Crystal record: Sc2CrMn2Fe (C2/m)

Sc2CrMn2Fe was built from Zr2CrMn3 (R-3m) by replacing 33.3% of the Mn by Fe in an ordered pattern, then replacing Zr by Sc.

How was it computed?
The DFT code relaxed the cell in r2SCAN, with the DFT code's soft PAW datasets, plane waves to 500 eV, Gaussian smearing of 0.1 eV. That geometry also served for r2SCAN+rVV10. A copy was also relaxed with the machine-learned potential MACE-MPA-0.

Computing times, on virtual CPUs of a shared AMD EPYC server
Method | k-points | One run
r2SCAN | 9×9×8 | 3.7 min on 1 CPU
r2SCAN+rVV10 | 9×9×8 | 96 s on 2 CPUs
MACE-MPA-0 | n/a | under 1 s on 1 CPU
PBEsol+DMFT (w2dynamics) | 8×8×8 | not given
One run is the wall time to compute the 6-atom cell from scratch, at fixed geometry with those k-points, plus any analysis of its bands, orbitals and charges, which differs between methods. DMFT's k-points and times are for primitive cells, which can have fewer atoms, and one run covers its bands and all the iterations of its loop.

r2SCAN tends to overstate a metal's moments. The formation energy's elemental references include antiferromagnetic fcc Mn. The density of states is a broadened average over interpolated bands, and can be 20% or more from the value at the Fermi level itself. The spins were started parallel, and another order may lie lower. A review of the runs doubts the spin moment per atom, density of states and formation energy from r2SCAN+rVV10, as the run may have ended in a false, metastable or unconverged electronic or spin state.

What does the calculation predict?
Property | Method and value
Formation energy (eV/atom) | MACE-MPA-0 gives −0.153
Spin moment per atom (μB) | r2SCAN+rVV10 gives 1.67
Volume per atom (Å³) | MACE-MPA-0 gives 14.49
Bulk modulus (GPa) | MACE-MPA-0 gives 118
Density of states at E_F (states/eV per atom) | r2SCAN+rVV10 gives 1.36

The hybrid HSE06 in a DFT program has no result, as its electronic state failed the program's own checks. The hybrid HISS in a DFT program has no result, as its electronic state failed the program's own checks. Dynamical mean-field theory (PBEsol+DMFT in w2dynamics; U = 4.5 eV and J = 0.7 eV on Cr d; U = 6.6 eV and J = 0.82 eV on Fe d; U = 6 eV and J = 0.76 eV on Mn d) describes the paramagnet at 600 K. Such results depend on U and J. The paramagnet is a metal whose carriers scatter strongly off the large moments of Mn, so no mass enhancement is given. It has unscreened d moments of up to 2.1 μB.

What is known of its stability?
At 0 K, r2SCAN finds no imaginary vibration at the zone centre.

Where are the atoms?
data_Sc2CrMn2Fe
_symmetry_space_group_name_H-M 'C2/m'
_symmetry_Int_Tables_number 12
_cell_length_a 8.668
_cell_length_b 5.315
_cell_length_c 5.056
_cell_angle_alpha 90
_cell_angle_beta 123.5
_cell_angle_gamma 90
loop_
_atom_site_label
_atom_site_fract_x
_atom_site_fract_y
_atom_site_fract_z
Cr1 0 0 0
Fe1 0 0 0.5
Mn1 0.25 0.25 0
Sc1 0.3765 0 0.6218